Relaxed structures from a DFT study of Sb on S's site in MoS2 (R3m)

They can include metastable forms and reference structures, such as a clean host or a free molecule. Learned potentials proposed many of the starting structures, and made any amorphous part.

A periodic cell (Mo16S31Sb, charge -1), relaxed in r2SCAN+rVV10:
48
Lattice="6.3508 -3.6667 -6.1949 0 7.3333 -6.1949 6.3508 3.6667 6.1949" pbc="T T T"
Mo 6.352 3.663 -12.381
Sb 6.353 3.672 -8.175
S 1.59 6.413 -7.739
S 11.113 6.413 -7.738
Mo 6.351 1.793 -6.18
Mo 4.73 4.605 -6.178
Mo 7.975 4.604 -6.177
S 6.351 3.665 -4.69
S 6.352 -1.829 -4.647
S 4.744 0.909 -4.632
S 7.958 0.908 -4.632
S 3.162 3.65 -4.634
S 9.542 3.649 -4.633
S 1.597 6.41 -4.643
S 4.77 6.435 -4.629
S 7.934 6.435 -4.628
S 11.107 6.41 -4.642
S 3.182 1.833 -1.552
S 6.352 1.839 -1.555
S 9.522 1.833 -1.552
S 1.594 4.577 -1.55
S 4.77 4.579 -1.555
S 7.933 4.579 -1.556
S 11.109 4.577 -1.551
S 6.352 7.327 -1.551
S 4.766 -0.907 -1.549
S 7.939 -0.907 -1.549
S 0.001 1.831 -1.546
S 3.182 7.329 -1.549
S 9.524 7.33 -1.55
Mo 3.181 0.008 0.005
Mo 6.352 0.016 0.001
Mo 9.523 0.009 0.006
Mo 1.599 2.746 0.003
Mo 11.104 2.746 0.003
Mo 4.769 2.753 0.002
Mo 7.935 2.752 0.003
Mo 3.188 5.489 0
Mo 6.352 5.494 0.003
Mo 9.516 5.489 -0.001
Mo 4.771 8.239 0.006
Mo 7.934 8.24 0.005
S 3.186 1.837 1.563
S 6.352 1.84 1.562
S 9.518 1.837 1.564
S 4.769 4.58 1.559
S 7.936 4.58 1.559
S 6.353 7.326 1.563

A periodic cell (Mo16S31Sb, charge +1), relaxed in r2SCAN+rVV10:
48
Lattice="6.3508 -3.6667 -6.1949 0 7.3333 -6.1949 6.3508 3.6667 6.1949" pbc="T T T"
Sb 6.357 3.684 -8.261
S 4.765 6.371 -7.759
S 7.942 6.377 -7.761
S 4.763 0.969 -7.727
S 7.935 0.974 -7.728
Mo 3.171 1.851 -6.171
Mo 9.533 1.852 -6.174
Mo 4.703 4.548 -6.195
Mo 8 4.554 -6.197
Mo 6.347 1.828 -6.132
S 6.353 -1.822 -4.682
S 6.352 3.69 -4.679
S 1.588 6.431 -4.673
S 4.76 6.418 -4.67
S 7.941 6.421 -4.669
S 11.115 6.43 -4.671
S 4.754 0.899 -4.619
S 7.948 0.9 -4.623
S 3.153 3.67 -4.607
S 9.549 3.668 -4.609
S 3.185 1.845 -1.574
S 6.353 1.84 -1.559
S 9.519 1.845 -1.57
S 3.212 7.317 -1.567
S 6.352 7.32 -1.552
S 9.494 7.313 -1.566
S 7.938 10.071 -1.566
S 4.761 4.598 -1.543
S 7.944 4.598 -1.541
Mo 3.179 0.005 -0.035
Mo 6.353 -0.018 -0.036
Mo 9.524 0.006 -0.031
Mo 4.765 2.748 -0.006
Mo 7.938 2.749 -0.003
Mo 1.594 2.76 -0.026
Mo 11.108 2.759 -0.022
Mo 6.351 5.5 0.014
Mo 4.774 8.241 -0.001
Mo 7.929 8.24 -0.001
S 3.174 1.827 1.533
S 6.35 1.813 1.524
S 9.528 1.828 1.538
S 4.766 4.574 1.562
S 7.935 4.575 1.565
S 6.351 7.334 1.567
S 4.764 2.739 4.629
S 6.35 5.51 4.626
Mo 6.351 3.666 6.159

A periodic cell (Mo16S31Sb, charge +1, atomic moments summing to 1.7 μB), relaxed in r2SCAN+rVV10:
48
Lattice="6.3508 -3.6667 -6.1949 0 7.3333 -6.1949 6.3508 3.6667 6.1949" pbc="T T T"
Sb 6.356 3.696 -8.241
Mo 6.346 1.805 -6.185
Mo 4.715 4.571 -6.205
Mo 7.989 4.577 -6.207
S 6.353 -1.826 -4.668
S 6.353 3.671 -4.712
S 1.587 6.428 -4.657
S 4.767 6.418 -4.658
S 7.936 6.42 -4.656
S 11.119 6.428 -4.655
S 4.756 0.914 -4.64
S 7.945 0.916 -4.645
S 3.165 3.658 -4.632
S 9.538 3.657 -4.635
S 4.761 -0.921 -1.562
S 7.947 -0.915 -1.563
S 3.183 1.837 -1.564
S 6.352 1.839 -1.559
S 9.52 1.837 -1.56
S 1.595 4.598 -1.553
S 4.773 4.584 -1.555
S 7.932 4.584 -1.553
S 11.102 4.594 -1.553
S 3.211 7.327 -1.565
S 9.493 7.323 -1.564
S 4.763 10.077 -1.551
S 7.939 10.076 -1.552
S 6.352 7.325 -1.546
Mo 3.179 0.005 -0.009
Mo 6.353 -0.002 -0.018
Mo 9.525 0.006 -0.005
Mo 4.766 2.749 -0.005
Mo 7.936 2.748 -0.003
Mo 1.597 2.751 -0.016
Mo 11.106 2.751 -0.013
Mo 3.19 5.506 -0.006
Mo 6.351 5.493 0.007
Mo 9.513 5.505 -0.002
Mo 4.775 8.242 0.01
Mo 7.928 8.241 0.01
S 3.176 1.838 1.545
S 6.35 1.828 1.541
S 9.526 1.838 1.549
S 4.761 4.578 1.554
S 7.939 4.578 1.557
S 6.351 7.327 1.565
S 6.35 5.504 4.634
Mo 6.351 3.668 6.18

A periodic cell (Mo16S31Sb, charge +3), relaxed in r2SCAN+rVV10:
48
Lattice="6.3508 -3.6667 -6.1949 0 7.3333 -6.1949 6.3508 3.6667 6.1949" pbc="T T T"
Sb 6.366 3.724 -8.306
S 7.946 6.391 -7.752
S 4.748 0.959 -7.739
S 7.929 0.978 -7.735
S 4.775 6.369 -7.75
Mo 6.324 1.839 -6.158
Mo 3.165 1.854 -6.183
Mo 9.536 1.855 -6.195
Mo 4.719 4.518 -6.191
Mo 7.998 4.549 -6.198
Mo 6.355 7.31 -6.212
S 6.356 -1.812 -4.695
S 6.358 3.677 -4.679
S 1.583 6.44 -4.67
S 4.761 6.401 -4.669
S 7.94 6.411 -4.659
S 11.13 6.443 -4.662
S 4.765 0.91 -4.63
S 7.929 0.922 -4.648
S 3.166 3.666 -4.614
S 9.541 3.662 -4.621
S 3.188 1.835 -1.572
S 6.353 1.828 -1.552
S 9.515 1.835 -1.561
S 3.224 7.328 -1.558
S 9.483 7.315 -1.557
S 4.762 10.074 -1.551
S 7.94 10.068 -1.554
S 4.77 4.59 -1.547
S 7.937 4.588 -1.542
S 6.351 7.322 -1.538
Mo 3.181 -0.005 -0.018
Mo 9.526 -0.003 -0.004
Mo 4.763 2.743 -0.011
Mo 7.936 2.743 -0.003
Mo 1.596 2.76 -0.038
Mo 11.106 2.757 -0.028
Mo 6.352 5.49 0.012
Mo 4.782 8.245 0.023
Mo 7.921 8.236 0.022
S 3.164 1.839 1.524
S 6.347 1.822 1.53
S 9.535 1.841 1.537
S 4.757 4.578 1.552
S 7.938 4.578 1.562
S 6.351 7.326 1.571
S 6.348 5.511 4.622
Mo 6.352 3.671 6.161

A periodic cell (Mo16S31Sb, atomic moments summing to 0.8 μB), relaxed in r2SCAN+rVV10:
48
Lattice="6.3508 -3.6667 -6.1949 0 7.3333 -6.1949 6.3508 3.6667 6.1949" pbc="T T T"
Mo 6.352 3.662 -12.382
Sb 6.353 3.653 -8.181
S 6.352 -1.831 -7.733
S 1.591 6.414 -7.734
S 11.112 6.414 -7.734
Mo 4.755 -0.921 -6.179
Mo 6.352 1.792 -6.191
Mo 4.717 4.597 -6.205
Mo 7.986 4.597 -6.204
S 6.352 3.673 -4.715
S 6.352 -1.833 -4.641
S 4.749 0.919 -4.635
S 7.956 0.918 -4.635
S 3.167 3.654 -4.639
S 9.537 3.654 -4.639
S 1.586 6.418 -4.642
S 4.77 6.426 -4.639
S 7.933 6.427 -4.639
S 11.118 6.418 -4.64
S 1.601 4.568 -1.554
S 4.771 4.575 -1.553
S 7.933 4.576 -1.552
S 11.103 4.568 -1.553
S 3.2 7.324 -1.557
S 9.505 7.324 -1.557
S 4.757 -0.898 -1.546
S 7.947 -0.897 -1.547
S 3.181 1.837 -1.542
S 6.352 1.845 -1.546
S 9.523 1.837 -1.541
S 6.352 7.324 -1.548
Mo 3.179 0.009 0.015
Mo 6.352 0.011 0
Mo 9.525 0.01 0.016
Mo 1.598 2.746 0.015
Mo 4.768 2.751 0.013
Mo 7.936 2.751 0.014
Mo 3.186 5.488 -0.004
Mo 6.352 5.492 0.003
Mo 9.518 5.488 -0.004
Mo 4.772 8.24 0.008
Mo 7.931 8.24 0.008
S 3.185 1.841 1.57
S 6.352 1.836 1.564
S 9.519 1.842 1.57
S 4.765 4.587 1.562
S 7.939 4.587 1.562
S 6.352 7.324 1.56

A periodic cell (Mo16S31Sb, charge +2, atomic moments summing to 2.5 μB), relaxed in r2SCAN+rVV10:
48
Lattice="6.3508 -3.6667 -6.1949 0 7.3333 -6.1949 6.3508 3.6667 6.1949" pbc="T T T"
Sb 6.351 3.664 -8.324
S 4.762 0.933 -7.751
S 3.183 3.663 -7.742
S 9.521 3.663 -7.743
S 4.776 6.407 -7.748
S 7.927 6.407 -7.748
Mo 3.182 1.836 -6.194
Mo 6.352 1.819 -6.179
Mo 9.52 1.836 -6.196
Mo 4.765 4.586 -6.172
Mo 7.938 4.585 -6.174
Mo 6.351 7.316 -6.193
S 6.352 -1.826 -4.679
S 6.352 3.663 -4.658
S 1.585 6.425 -4.67
S 11.118 6.425 -4.67
S 4.763 0.908 -4.638
S 7.94 0.908 -4.639
S 3.176 3.671 -4.631
S 9.527 3.67 -4.633
S 4.754 6.422 -4.634
S 7.948 6.422 -4.634
S 3.186 1.837 -1.566
S 9.517 1.837 -1.565
S 1.589 4.599 -1.558
S 4.764 4.588 -1.553
S 7.94 4.588 -1.552
S 6.352 7.323 -1.555
S 6.352 1.827 -1.55
Mo 3.182 0.003 -0.012
Mo 9.521 0.002 -0.011
Mo 1.593 2.749 -0.023
Mo 11.11 2.749 -0.022
Mo 4.764 2.75 -0.004
Mo 7.938 2.751 -0.004
Mo 6.351 5.497 -0.001
Mo 4.769 8.241 -0.001
Mo 7.934 8.24 0
S 3.172 1.839 1.541
S 6.351 1.834 1.544
S 9.531 1.839 1.542
S 4.759 4.585 1.551
S 7.943 4.585 1.552
S 6.351 7.329 1.556
S 4.759 2.742 4.633
S 7.944 2.742 4.633
S 6.351 5.502 4.622
Mo 6.351 3.667 6.167

A periodic cell (Mo16S31Sb, charge -1), relaxed in r2SCAN+rVV10:
48
Lattice="6.3508 -3.6667 -6.1949 0 7.3333 -6.1949 6.3508 3.6667 6.1949" pbc="T T T"
S 6.353 3.667 -7.692
Mo 3.177 1.829 -6.188
Mo 6.352 1.792 -6.207
Mo 4.731 4.605 -6.206
Mo 7.976 4.605 -6.205
S 6.353 -1.837 -4.665
S 1.589 6.415 -4.665
S 11.117 6.414 -4.664
S 4.762 0.902 -4.644
S 7.943 0.902 -4.644
S 3.169 3.67 -4.643
S 9.537 3.669 -4.643
S 4.757 6.428 -4.643
S 7.948 6.428 -4.642
Sb 6.351 3.664 -4.205
S 4.777 -0.905 -1.564
S 7.929 -0.905 -1.564
S 3.183 1.835 -1.577
S 6.353 1.816 -1.563
S 9.522 1.835 -1.577
S 1.603 4.583 -1.567
S 4.75 4.591 -1.561
S 7.956 4.591 -1.562
S 11.102 4.583 -1.567
S 3.182 7.316 -1.561
S 6.353 7.331 -1.576
S 9.524 7.317 -1.562
Mo 3.18 0.006 -0.019
Mo 6.353 0.008 0.008
Mo 9.526 0.006 -0.019
Mo 1.596 2.746 -0.019
Mo 11.109 2.746 -0.02
Mo 4.769 2.752 -0.02
Mo 7.936 2.751 -0.02
Mo 3.179 5.495 0.007
Mo 6.353 5.496 -0.021
Mo 4.77 8.243 -0.02
Mo 7.936 8.244 -0.02
S 3.181 1.833 1.537
S 6.353 1.845 1.547
S 9.524 1.834 1.537
S 4.775 4.578 1.545
S 7.931 4.578 1.544
S 6.354 7.328 1.537
S 4.761 2.746 4.624
S 7.944 2.747 4.624
S 6.353 5.5 4.623
Mo 6.353 3.664 6.172

A periodic cell (Mo16S31Sb, charge +1, atomic moments summing to 1.7 μB), relaxed in r2SCAN+rVV10:
48
Lattice="6.3508 -3.6667 -6.1949 0 7.3333 -6.1949 6.3508 3.6667 6.1949" pbc="T T T"
S 3.19 3.665 -7.76
S 6.351 3.656 -7.747
Mo 3.195 1.839 -6.2
Mo 6.365 1.796 -6.227
Mo 9.511 1.829 -6.206
Mo 4.788 4.618 -6.225
Mo 7.914 4.606 -6.235
Mo 6.349 7.322 -6.197
S 6.354 -1.84 -4.655
S 4.776 0.924 -4.653
S 7.945 0.914 -4.654
S 3.202 3.677 -4.657
S 9.497 3.665 -4.664
S 1.59 6.414 -4.654
S 11.113 6.413 -4.651
S 4.771 6.431 -4.645
S 7.923 6.418 -4.649
Sb 6.351 3.653 -4.125
S 4.758 -0.904 -1.578
S 7.945 -0.908 -1.578
S 3.173 1.828 -1.57
S 9.535 1.83 -1.562
S 1.6 4.562 -1.579
S 4.752 4.585 -1.555
S 7.96 4.586 -1.554
S 11.111 4.567 -1.571
S 3.166 7.334 -1.569
S 6.353 7.338 -1.568
S 6.354 1.822 -1.547
Mo 3.18 0.001 -0.011
Mo 9.522 -0.001 -0.005
Mo 1.589 2.739 -0.011
Mo 11.121 2.74 -0.006
Mo 4.766 2.752 -0.017
Mo 7.941 2.752 -0.014
Mo 6.356 5.502 -0.018
Mo 4.76 8.243 -0.012
Mo 7.942 8.244 -0.014
Mo 6.352 10.992 -0.009
S 3.183 1.839 1.539
S 6.352 1.838 1.543
S 9.524 1.84 1.544
S 4.766 4.591 1.536
S 7.943 4.593 1.539
S 6.352 7.333 1.54
S 4.761 2.747 4.638
S 7.937 2.747 4.634
S 6.35 5.488 4.63

A periodic cell (Mo16S31Sb, atomic moments summing to 0.9 μB), relaxed in r2SCAN+rVV10:
48
Lattice="6.3508 -3.6667 -6.1949 0 7.3333 -6.1949 6.3508 3.6667 6.1949" pbc="T T T"
S 6.353 3.671 -7.686
Mo 6.352 1.789 -6.217
Mo 4.726 4.594 -6.192
Mo 7.979 4.593 -6.191
Mo 6.353 7.339 -6.183
S 6.353 -1.834 -4.667
S 4.757 0.911 -4.656
S 7.949 0.912 -4.656
S 1.587 6.416 -4.663
S 11.119 6.415 -4.663
S 3.154 3.667 -4.642
S 9.551 3.666 -4.642
S 4.76 6.43 -4.64
S 7.945 6.43 -4.639
Sb 6.353 3.672 -4.193
S 4.773 -0.911 -1.555
S 7.933 -0.912 -1.554
S 3.179 1.83 -1.574
S 6.353 1.822 -1.555
S 9.527 1.829 -1.574
S 1.602 4.577 -1.569
S 4.755 4.581 -1.563
S 7.95 4.58 -1.564
S 11.104 4.576 -1.569
S 3.18 7.321 -1.565
S 6.353 7.334 -1.578
S 9.525 7.321 -1.565
Mo 3.179 0.004 -0.013
Mo 9.526 0.004 -0.013
Mo 1.595 2.744 -0.019
Mo 4.769 2.75 -0.02
Mo 7.937 2.749 -0.02
Mo 11.11 2.743 -0.019
Mo 3.183 5.502 -0.006
Mo 6.353 5.497 -0.027
Mo 9.525 5.502 -0.007
Mo 4.772 8.244 -0.023
Mo 7.934 8.244 -0.024
S 3.182 1.838 1.537
S 6.353 1.85 1.548
S 9.524 1.837 1.537
S 4.775 4.584 1.538
S 7.932 4.585 1.537
S 6.353 7.332 1.531
S 4.762 2.749 4.625
S 7.943 2.75 4.625
S 6.353 5.498 4.622
Mo 6.353 3.663 6.175

A periodic cell (Mo32S63Sb, atomic moments summing to 0.9 μB), relaxed in r2SCAN+rVV10:
96
Lattice="-12.7017 0 0 -6.3508 -11 0 -6.3508 -3.6667 12.3898" pbc="T T T"
Mo -17.465 -8.252 0.009
Mo -14.289 -8.252 0.003
Mo -11.115 -8.252 0.003
Mo -7.939 -8.252 0.009
Mo -12.702 -5.503 0.002
Mo -9.519 -5.497 0.019
Mo -6.351 -5.503 0.011
Mo -3.183 -5.498 0.02
Mo -14.29 -2.753 0.01
Mo -11.114 -2.753 0.009
Mo -7.939 -2.753 0.011
Mo -4.763 -2.754 0.012
Mo -12.702 -0.003 0.009
Mo -9.526 -0.003 0.01
Mo -6.352 -0.012 0.022
Mo -3.177 -0.003 0.011
S -15.875 -9.169 1.563
S -12.701 -9.169 1.565
S -9.527 -9.169 1.563
S -6.351 -9.171 1.564
S -14.288 -6.42 1.564
S -11.114 -6.42 1.563
S -7.935 -6.421 1.568
S -4.766 -6.422 1.569
S -12.701 -3.673 1.563
S -9.526 -3.667 1.569
S -6.35 -3.67 1.567
S -3.175 -3.667 1.569
S -11.115 -0.92 1.565
S -7.941 -0.924 1.57
S -4.76 -0.924 1.57
S -1.586 -0.92 1.565
S -12.701 -11.005 4.646
S -14.291 -8.251 4.649
S -11.113 -8.25 4.649
S -7.934 -8.236 4.65
S -15.881 -5.497 4.646
S -12.701 -5.502 4.649
S -9.521 -5.497 4.646
S -19.052 -10.997 4.72
S -15.872 -11.01 4.652
S -9.533 -11.01 4.651
S -17.471 -8.236 4.651
S -6.351 -5.496 4.651
S -14.299 -2.751 4.651
S -11.105 -2.752 4.651
S -7.937 -2.751 4.651
S -4.764 -2.751 4.651
Mo -17.433 -10.059 6.207
Mo -14.284 -10.089 6.195
Mo -11.12 -10.088 6.195
Mo -7.973 -10.059 6.203
Mo -15.878 -7.325 6.195
Mo -12.704 -7.335 6.198
Mo -9.528 -7.325 6.197
Mo -6.352 -7.319 6.209
Mo -14.297 -4.589 6.194
Mo -11.107 -4.588 6.196
Mo -7.937 -4.582 6.202
Mo -4.766 -4.582 6.202
Mo -12.703 -1.865 6.211
Mo -9.518 -1.841 6.209
Mo -6.351 -1.838 6.2
Mo -3.183 -1.84 6.207
S -14.291 -8.252 7.746
S -11.114 -8.252 7.746
S -12.702 -5.501 7.745
S -15.863 -11.004 7.756
S -12.701 -11.004 7.75
S -9.538 -11.003 7.755
S -17.459 -8.236 7.759
S -7.943 -8.236 7.758
S -15.878 -5.5 7.752
S -9.524 -5.499 7.753
S -6.35 -5.493 7.757
S -14.296 -2.764 7.756
S -11.105 -2.764 7.756
S -7.932 -2.754 7.756
S -4.767 -2.754 7.755
Sb -19.051 -11.004 8.178
S -22.231 -12.838 10.845
S -15.874 -12.838 10.845
S -12.702 -12.835 10.847
S -14.288 -10.083 10.848
S -11.115 -10.084 10.848
S -19.053 -7.331 10.843
S -15.874 -7.335 10.848
S -12.702 -7.336 10.847
S -9.529 -7.336 10.849
S -17.464 -4.586 10.847
S -14.288 -4.588 10.849
S -11.116 -4.588 10.85
S -7.94 -4.586 10.847
S -19.053 -12.852 10.855
S -20.653 -10.079 10.854
S -17.452 -10.079 10.853

A periodic cell (Mo32S63Sb, charge -1), relaxed in r2SCAN+rVV10:
96
Lattice="-12.7017 0 0 -6.3508 -11 0 -6.3508 -3.6667 12.3898" pbc="T T T"
Mo -19.053 -10.999 0.009
Mo -15.877 -11 0.013
Mo -9.527 -11 0.013
Mo -17.465 -8.249 0.013
Mo -14.289 -8.25 0.009
Mo -11.114 -8.25 0.01
Mo -7.938 -8.249 0.013
Mo -12.701 -5.499 0.01
Mo -9.519 -5.495 0.029
Mo -6.351 -5.5 0.018
Mo -3.182 -5.495 0.029
Mo -14.29 -2.749 0.013
Mo -11.113 -2.75 0.013
Mo -7.939 -2.749 0.018
Mo -4.763 -2.749 0.018
Mo -6.35 -0.008 0.029
S -15.876 -9.165 1.566
S -12.702 -9.164 1.57
S -9.527 -9.166 1.566
S -6.351 -9.169 1.567
S -14.287 -6.417 1.57
S -11.116 -6.417 1.57
S -7.934 -6.419 1.575
S -4.767 -6.419 1.575
S -12.702 -3.667 1.566
S -9.527 -3.661 1.575
S -6.351 -3.666 1.572
S -3.175 -3.661 1.575
S -11.116 -0.915 1.567
S -7.943 -0.918 1.575
S -4.758 -0.918 1.575
S -1.586 -0.915 1.567
S -15.864 -11.011 4.635
S -12.702 -11.005 4.636
S -9.539 -11.011 4.635
S -17.469 -8.231 4.635
S -14.289 -8.249 4.638
S -11.115 -8.249 4.638
S -7.934 -8.232 4.635
S -15.882 -5.496 4.636
S -12.702 -5.499 4.637
S -9.521 -5.496 4.636
S -6.351 -5.495 4.642
S -14.307 -2.754 4.635
S -11.097 -2.754 4.635
S -7.935 -2.751 4.642
S -4.767 -2.751 4.642
S -19.052 -10.999 4.697
Mo -17.429 -10.061 6.184
Mo -14.283 -10.085 6.188
Mo -11.12 -10.085 6.188
Mo -7.974 -10.062 6.184
Mo -15.876 -7.325 6.188
Mo -12.702 -7.333 6.19
Mo -9.528 -7.326 6.188
Mo -6.351 -7.323 6.197
Mo -14.295 -4.587 6.188
Mo -11.109 -4.587 6.188
Mo -7.936 -4.581 6.195
Mo -4.765 -4.581 6.196
Mo -12.702 -1.873 6.184
Mo -9.518 -1.837 6.197
Mo -6.351 -1.835 6.196
Mo -3.184 -1.837 6.198
S -15.867 -11 7.749
S -12.702 -11 7.749
S -9.536 -10.999 7.749
S -17.46 -8.239 7.749
S -14.289 -8.249 7.742
S -11.114 -8.249 7.742
S -7.943 -8.239 7.748
S -15.878 -5.498 7.749
S -12.702 -5.499 7.742
S -9.526 -5.499 7.748
S -14.295 -2.758 7.749
S -11.109 -2.758 7.748
S -6.351 -5.495 7.752
S -7.935 -2.751 7.752
S -4.767 -2.751 7.752
Sb -19.052 -10.998 8.174
S -22.229 -12.833 10.845
S -15.876 -12.833 10.844
S -12.702 -12.831 10.846
S -19.053 -7.331 10.844
S -17.463 -4.584 10.846
S -7.94 -4.584 10.846
S -19.052 -12.852 10.859
S -20.657 -10.072 10.859
S -17.448 -10.073 10.859
S -14.289 -10.079 10.853
S -11.114 -10.078 10.853
S -15.873 -7.334 10.853
S -12.702 -7.333 10.854
S -9.53 -7.334 10.852
S -14.286 -4.585 10.852
S -11.117 -4.585 10.852

A periodic cell (Mo16S31Sb, charge +1, net moment 2 μB), relaxed in HSE06:
48
Lattice="6.3508 -3.6667 -6.1949 0 7.3333 -6.1949 6.3508 3.6667 6.1949" pbc="T T T"
S 3.181 3.667 -7.751
S 6.352 3.665 -7.728
S 1.586 6.414 -7.737
S 11.114 6.414 -7.736
Mo 3.195 1.841 -6.204
Mo 6.358 1.8 -6.231
Mo 9.514 1.836 -6.206
Mo 4.774 4.606 -6.231
Mo 7.933 4.602 -6.236
Mo 6.353 7.321 -6.201
S 6.353 -1.841 -4.672
S 4.772 0.921 -4.674
S 7.942 0.918 -4.676
S 3.196 3.674 -4.671
S 9.506 3.667 -4.673
S 1.589 6.413 -4.669
S 4.776 6.424 -4.669
S 7.926 6.418 -4.668
S 11.114 6.412 -4.667
Sb 6.351 3.658 -4.15
S 4.758 -0.904 -1.559
S 7.947 -0.906 -1.561
S 1.598 4.566 -1.559
S 11.109 4.568 -1.556
S 3.174 7.333 -1.558
S 3.171 1.828 -1.548
S 6.353 1.825 -1.524
S 9.535 1.829 -1.545
S 4.752 4.585 -1.533
S 7.956 4.587 -1.531
S 6.352 7.339 -1.548
Mo 3.179 -0.002 -0.009
Mo 9.525 -0.002 -0.007
Mo 1.589 2.739 -0.011
Mo 4.763 2.75 -0.013
Mo 11.118 2.74 -0.009
Mo 7.944 2.75 -0.011
Mo 6.354 5.504 -0.014
Mo 4.763 8.245 -0.012
Mo 7.941 8.246 -0.012
Mo 6.351 10.993 -0.007
S 3.181 1.835 1.525
S 6.353 1.836 1.523
S 9.525 1.835 1.528
S 4.764 4.59 1.52
S 7.943 4.592 1.52
S 6.352 7.334 1.525
S 6.351 5.49 4.65

A periodic cell (Mo16S31Sb, net moment 1 μB), relaxed in HSE06:
48
Lattice="6.3508 -3.6667 -6.1949 0 7.3333 -6.1949 6.3508 3.6667 6.1949" pbc="T T T"
S 6.353 3.672 -7.667
S 4.772 6.423 -7.73
S 7.932 6.422 -7.73
Mo 6.353 1.788 -6.217
Mo 4.726 4.593 -6.192
Mo 7.979 4.593 -6.191
Mo 6.353 7.338 -6.183
S 6.353 -1.834 -4.686
S 4.757 0.911 -4.675
S 7.949 0.912 -4.675
S 3.154 3.667 -4.661
S 9.551 3.666 -4.661
S 1.587 6.416 -4.683
S 4.76 6.43 -4.659
S 7.945 6.43 -4.658
S 11.119 6.415 -4.682
Sb 6.353 3.672 -4.212
S 1.592 -0.916 -1.551
S 3.178 1.831 -1.555
S 9.526 1.83 -1.555
S 11.104 4.577 -1.55
S 6.352 7.335 -1.559
S 6.353 1.822 -1.535
S 1.602 4.578 -1.549
S 4.755 4.581 -1.544
S 7.95 4.581 -1.544
S 3.18 7.321 -1.545
S 9.525 7.322 -1.546
Mo 3.179 0.003 -0.014
Mo 9.527 0.003 -0.013
Mo 1.596 2.743 -0.019
Mo 4.769 2.749 -0.02
Mo 7.937 2.749 -0.02
Mo 11.11 2.743 -0.019
Mo 3.183 5.501 -0.006
Mo 6.353 5.496 -0.027
Mo 9.526 5.502 -0.007
Mo 4.772 8.244 -0.023
Mo 7.934 8.244 -0.024
S 3.182 1.837 1.518
S 9.524 1.837 1.518
S 6.353 1.85 1.529
S 4.775 4.584 1.519
S 7.932 4.585 1.518
S 6.353 7.332 1.512
S 4.762 2.75 4.644
S 6.353 5.499 4.642
Mo 6.353 3.663 6.175

A periodic cell (Mo16S31Sb, charge -1), relaxed in HSE06:
48
Lattice="6.3508 -3.6667 -6.1949 0 7.3333 -6.1949 6.3508 3.6667 6.1949" pbc="T T T"
S 6.352 3.667 -7.676
Mo 3.178 1.829 -6.19
Mo 6.353 1.786 -6.209
Mo 4.728 4.606 -6.207
Mo 7.978 4.606 -6.206
S 6.353 -1.839 -4.682
S 4.761 0.899 -4.663
S 7.944 0.899 -4.664
S 3.164 3.671 -4.663
S 9.541 3.67 -4.663
S 1.588 6.416 -4.681
S 4.755 6.43 -4.662
S 7.951 6.43 -4.662
S 11.119 6.416 -4.681
Sb 6.352 3.663 -4.253
S 1.592 -0.918 -1.553
S 0.002 1.834 -1.553
S 3.182 1.836 -1.556
S 9.523 1.836 -1.556
S 6.352 7.331 -1.555
S 4.774 -0.902 -1.546
S 7.93 -0.902 -1.545
S 6.353 1.818 -1.539
S 1.605 4.582 -1.548
S 4.75 4.591 -1.538
S 7.955 4.591 -1.539
S 11.099 4.582 -1.549
S 3.184 7.318 -1.542
S 9.52 7.318 -1.544
Mo 3.177 0.006 -0.019
Mo 6.353 0.004 0.007
Mo 9.529 0.006 -0.018
Mo 1.596 2.743 -0.019
Mo 4.769 2.749 -0.016
Mo 7.939 2.749 -0.016
Mo 11.111 2.743 -0.019
Mo 3.179 5.495 0.006
Mo 6.354 5.497 -0.018
Mo 4.772 8.246 -0.019
Mo 7.934 8.246 -0.019
S 3.181 1.833 1.521
S 6.353 1.842 1.529
S 9.526 1.833 1.521
S 4.774 4.579 1.526
S 7.933 4.579 1.526
S 6.353 7.329 1.52
S 4.761 2.748 4.642
Mo 6.353 3.664 6.172

A periodic cell (Mo16S31Sb, charge +1, net moment 2 μB), relaxed in DD-RSH-CAM:
48
Lattice="6.3508 -3.6667 -6.1949 0 7.3333 -6.1949 6.3508 3.6667 6.1949" pbc="T T T"
S 3.181 3.666 -7.75
S 6.352 3.664 -7.727
S 1.586 6.415 -7.737
S 11.114 6.414 -7.735
Mo 3.196 1.84 -6.203
Mo 6.358 1.799 -6.231
Mo 9.513 1.835 -6.205
Mo 4.774 4.607 -6.232
Mo 7.932 4.602 -6.237
Mo 6.352 7.321 -6.2
S 6.353 -1.84 -4.673
S 4.772 0.921 -4.675
S 7.941 0.917 -4.676
S 3.196 3.674 -4.673
S 9.507 3.667 -4.674
S 1.589 6.413 -4.67
S 4.775 6.425 -4.669
S 7.926 6.418 -4.669
S 11.114 6.412 -4.668
Sb 6.351 3.658 -4.146
S 4.758 -0.903 -1.559
S 7.946 -0.905 -1.56
S 1.599 4.565 -1.559
S 11.109 4.568 -1.556
S 3.174 7.332 -1.557
S 3.172 1.829 -1.548
S 6.353 1.825 -1.522
S 9.534 1.829 -1.545
S 4.751 4.586 -1.532
S 7.957 4.587 -1.53
S 6.352 7.339 -1.549
Mo 3.179 -0.001 -0.009
Mo 9.525 -0.001 -0.007
Mo 1.59 2.739 -0.011
Mo 11.118 2.74 -0.009
Mo 4.764 2.75 -0.013
Mo 7.944 2.751 -0.011
Mo 6.354 5.503 -0.015
Mo 4.764 8.245 -0.012
Mo 7.94 8.246 -0.013
Mo 6.351 10.993 -0.007
S 3.181 1.835 1.524
S 6.353 1.837 1.523
S 9.525 1.836 1.527
S 4.764 4.59 1.519
S 7.943 4.592 1.52
S 6.352 7.334 1.524
S 6.351 5.49 4.65
